Relaxed structures: BaTe2

Biaxial strain was applied to BaTe2 in the (001) plane. Positive strain is tensile. The atoms and the rest of the lattice relaxed, so that the only stress is the imposed one.

BaTe2 (I4/mcm), relaxed in PBEsol (VASP):
{"group": "I4/mcm", "cell": {"a": 7.066, "c": 8.945}, "sites": [["Ba", "4a", 0, 0, 0.25], ["Te", "8h", 0.1404, 0.3596, 0.5]]}

BaTe2 (I4/mcm), relaxed in PBE (ABINIT):
{"group": "I4/mcm", "cell": {"a": 7.228, "c": 9.143}, "sites": [["Ba", "4a", 0, 0, 0.25], ["Te", "8h", 0.1386, 0.3614, 0.5]]}

BaTe2 (I4/mcm), -1% biaxial strain in the (001) plane, relaxed in PBEsol (VASP):
{"group": "I4/mcm", "cell": {"a": 6.996, "c": 9.026}, "sites": [["Ba", "4a", 0, 0, 0.25], ["Te", "8h", 0.1418, 0.3582, 0.5]]}

BaTe2 (I4/mcm), -1% biaxial strain in the (001) plane, relaxed in r2SCAN (VASP):
{"group": "I4/mcm", "cell": {"a": 7.178, "c": 9.092}, "sites": [["Ba", "4a", 0, 0, 0.25], ["Te", "8h", 0.1377, 0.3623, 0.5]]}

BaTe2 (I4/mcm), -1% biaxial strain in the (001) plane, relaxed in PBE (CP2K):
{"group": "I4/mcm", "cell": {"a": 7.163, "c": 9.218}, "sites": [["Ba", "4a", 0, 0, 0.25], ["Te", "8h", 0.1401, 0.3599, 0.5]]}

BaTe2 (I4/mcm), +1% biaxial strain in the (001) plane, relaxed in PBEsol (VASP):
{"group": "I4/mcm", "cell": {"a": 7.137, "c": 8.865}, "sites": [["Ba", "4a", 0, 0, 0.25], ["Te", "8h", 0.139, 0.361, 0.5]]}

BaTe2 (I4/mcm), +1% biaxial strain in the (001) plane, relaxed in r2SCAN (VASP):
{"group": "I4/mcm", "cell": {"a": 7.323, "c": 8.953}, "sites": [["Ba", "4a", 0, 0, 0.25], ["Te", "8h", 0.1352, 0.3648, 0.5]]}

BaTe2 (I4/mcm), +1% biaxial strain in the (001) plane, relaxed in PBE (CP2K):
{"group": "I4/mcm", "cell": {"a": 7.308, "c": 9.075}, "sites": [["Ba", "4a", 0, 0, 0.25], ["Te", "8h", 0.1375, 0.3625, 0.5]]}

BaTe2 (I4/mcm), +2% biaxial strain in the (001) plane, relaxed in PBEsol (VASP):
{"group": "I4/mcm", "cell": {"a": 7.208, "c": 8.786}, "sites": [["Ba", "4a", 0, 0, 0.25], ["Te", "8h", 0.1377, 0.3623, 0.5]]}

BaTe2 (I4/mcm), +2% biaxial strain in the (001) plane, relaxed in PBE (ABINIT):
{"group": "I4/mcm", "cell": {"a": 7.373, "c": 9.006}, "sites": [["Ba", "4a", 0, 0, 0.25], ["Te", "8h", 0.136, 0.364, 0.5]]}

BaTe2 (I4/mcm), +2% biaxial strain in the (001) plane, relaxed in r2SCAN (VASP):
{"group": "I4/mcm", "cell": {"a": 7.395, "c": 8.887}, "sites": [["Ba", "4a", 0, 0, 0.25], ["Te", "8h", 0.134, 0.366, 0.5]]}

BaTe2 (I4/mcm), +2% biaxial strain in the (001) plane, other dimensions held, relaxed in PBEsol (VASP):
{"group": "I4/mcm", "cell": {"a": 7.208, "c": 8.945}, "sites": [["Ba", "4a", 0, 0, 0.25], ["Te", "8h", 0.138, 0.362, 0.5]]}

BaTe2 (I4/mcm), +2% biaxial strain in the (001) plane, other dimensions held, relaxed in r2SCAN (VASP):
{"group": "I4/mcm", "cell": {"a": 7.395, "c": 9.02}, "sites": [["Ba", "4a", 0, 0, 0.25], ["Te", "8h", 0.1342, 0.3658, 0.5]]}

BaTe2 (I4/mcm), +2% biaxial strain in the (001) plane, other dimensions held, relaxed in PBE (CP2K):
{"group": "I4/mcm", "cell": {"a": 7.38, "c": 9.146}, "sites": [["Ba", "4a", 0, 0, 0.25], ["Te", "8h", 0.1365, 0.3635, 0.5]]}
